Relaxed structures: WSeS

The S and Se atoms of WSeS were arranged in different patterns on the sites that they share. All patterns used one cell of 12 atoms with 8 of these sites, and the atoms and the lattice relaxed.

WSeS (C2/m), C2/m order with 65% unlike pairs, relaxed in HSE06+D3 (VASP):
{"group": "C2/m", "cell": {"a": 26.425, "b": 3.204, "c": 5.535, "beta": 100.92}, "sites": [["S", "4i", 0.0664, 0, 0.7391], ["S", "4i", 0.1831, 0.5, 0.345], ["Se", "4i", 0.0588, 0.5, 0.233], ["Se", "4i", 0.1905, 0, 0.8513], ["W", "4i", 0.1247, 0, 0.4583], ["W", "4i", 0.1248, 0.5, 0.959]]}

WSeS (C2/m), C2/m order with 65% unlike pairs, relaxed in rev-vdW-DF2 (VASP):
{"group": "C2/m", "cell": {"a": 26.213, "b": 3.236, "c": 5.591, "beta": 101.11}, "sites": [["S", "4i", 0.0651, 0, 0.7378], ["S", "4i", 0.1843, 0.5, 0.3461], ["Se", "4i", 0.0571, 0.5, 0.232], ["Se", "4i", 0.1919, 0, 0.8527], ["W", "4i", 0.1246, 0, 0.4583], ["W", "4i", 0.1246, 0.5, 0.9591]]}

WSeS (C2/m), C2/m order with 65% unlike pairs, relaxed in r2SCAN+D3(BJ) (VASP):
{"group": "C2/m", "cell": {"a": 26.182, "b": 3.233, "c": 5.588, "beta": 101.15}, "sites": [["S", "4i", 0.0657, 0, 0.7384], ["S", "4i", 0.1838, 0.5, 0.3459], ["Se", "4i", 0.0579, 0.5, 0.2326], ["Se", "4i", 0.1913, 0, 0.8524], ["W", "4i", 0.1246, 0, 0.4585], ["W", "4i", 0.1247, 0.5, 0.9593]]}

WSeS (Imm2), relaxed in HSE06+D3 (VASP):
{"group": "Imm2", "cell": {"a": 3.204, "b": 25.848, "c": 5.537}, "sites": [["S", "4d", 0, 0.3086, 0.3306], ["S", "4d", 0, 0.4404, 0.6822], ["Se", "4d", 0, 0.065, 0.6819], ["Se", "4d", 0, 0.1839, 0.3294], ["W", "2a", 0, 0, 0.3436], ["W", "2b", 0, 0.5, 0.3537], ["W", "4d", 0, 0.25, 0.6635]]}

WSeS (Imm2), relaxed in rev-vdW-DF2 (VASP):
{"group": "Imm2", "cell": {"a": 3.236, "b": 25.624, "c": 5.593}, "sites": [["S", "4d", 0, 0.3098, 0.6705], ["S", "4d", 0, 0.439, 0.3164], ["Se", "4d", 0, 0.0666, 0.3167], ["Se", "4d", 0, 0.1823, 0.6723], ["W", "2a", 0, 0, 0.6553], ["W", "2b", 0, 0.5, 0.6448], ["W", "4d", 0, 0.2499, 0.3379]]}

WSeS (Imm2), relaxed in r2SCAN+D3(BJ) (VASP):
{"group": "Imm2", "cell": {"a": 3.234, "b": 25.598, "c": 5.59}, "sites": [["S", "4d", 0, 0.0604, 0.6827], ["S", "4d", 0, 0.1908, 0.3303], ["Se", "4d", 0, 0.3169, 0.3287], ["Se", "4d", 0, 0.4342, 0.6824], ["W", "2a", 0, 0, 0.3546], ["W", "2b", 0, 0.5, 0.3436], ["W", "4d", 0, 0.25, 0.663]]}

WSeS (C2/m), C2/m order with 55% unlike pairs, relaxed in HSE06+D3 (VASP):
{"group": "C2/m", "cell": {"a": 26.369, "b": 3.205, "c": 5.541, "beta": 101.4}, "sites": [["S", "4i", 0.0652, 0.5, 0.7359], ["S", "4i", 0.1846, 0.5, 0.849], ["Se", "4i", 0.0599, 0, 0.2309], ["Se", "4i", 0.1898, 0, 0.3521], ["W", "4i", 0.1248, 0, 0.9532], ["W", "4i", 0.1249, 0.5, 0.4641]]}

WSeS (C2/m), C2/m order with 55% unlike pairs, relaxed in rev-vdW-DF2 (VASP):
{"group": "C2/m", "cell": {"a": 26.167, "b": 3.236, "c": 5.597, "beta": 101.58}, "sites": [["S", "4i", 0.0638, 0.5, 0.7347], ["S", "4i", 0.1858, 0.5, 0.8503], ["Se", "4i", 0.0584, 0, 0.2297], ["Se", "4i", 0.1912, 0, 0.353], ["W", "4i", 0.1247, 0, 0.9528], ["W", "4i", 0.1249, 0.5, 0.4644]]}

WSeS (C2/m), C2/m order with 55% unlike pairs, relaxed in r2SCAN+D3(BJ) (VASP):
{"group": "C2/m", "cell": {"a": 26.142, "b": 3.234, "c": 5.595, "beta": 101.66}, "sites": [["S", "4i", 0.0644, 0.5, 0.7349], ["S", "4i", 0.1853, 0.5, 0.8502], ["Se", "4i", 0.0592, 0, 0.23], ["Se", "4i", 0.1904, 0, 0.3528], ["W", "4i", 0.1247, 0, 0.9527], ["W", "4i", 0.1249, 0.5, 0.4647]]}

WSeS (C2/m), relaxed in HSE06+D3 (VASP):
{"group": "C2/m", "cell": {"a": 5.547, "b": 3.203, "c": 12.885, "beta": 90.01}, "sites": [["S", "4i", 0.1663, 0.5, 0.6234], ["Se", "4i", 0.1665, 0.5, 0.8733], ["W", "4i", 0.1669, 0.5, 0.2582]]}

WSeS (started in C2/m), relaxed in rev-vdW-DF2 (VASP):
{"group": "P-3m1", "cell": {"a": 3.235, "c": 12.754}, "sites": [["S", "2d", "1/3", "2/3", 0.6189], ["Se", "2d", "1/3", "2/3", 0.875], ["W", "2d", "1/3", "2/3", 0.26]]}

WSeS (started in C2/m), relaxed in r2SCAN+D3(BJ) (VASP):
{"group": "P-3m1", "cell": {"a": 3.233, "c": 12.743}, "sites": [["S", "2d", "1/3", "2/3", 0.6201], ["Se", "2d", "1/3", "2/3", 0.8734], ["W", "2d", "1/3", "2/3", 0.26]]}
